Relaxed structures: Ge3N4

One point defect at a time was put into Ge3N4: N vacancy (site 2 of 2); Cu interstitial. The perfect cell has 28 atoms. Its lattice was held, and the atoms relaxed.

A neutral Cu interstitial in Ge3N4 (P63/m), 28-atom cell, relaxed in LDA (VASP):
{"group": "P-6", "cell": {"a": 8.001, "c": 6.127}, "sites": [["Cu", "1d", "1/3", "2/3", 0.5], ["Ge", "3j", 0.5009, 0.0762, 0], ["Ge", "3k", 0.4966, 0.0756, 0.5], ["Ge", "6l", 0.0968, 0.8341, 0.249], ["N", "1e", "2/3", "1/3", 0], ["N", "1f", "2/3", "1/3", 0.5], ["N", "2g", 0, 0, 0.2569], ["N", "3j", 0.0468, 0.6902, 0], ["N", "3k", 0.0822, 0.6902, 0.5], ["N", "6l", 0.3552, 0.0203, 0.2484]]}
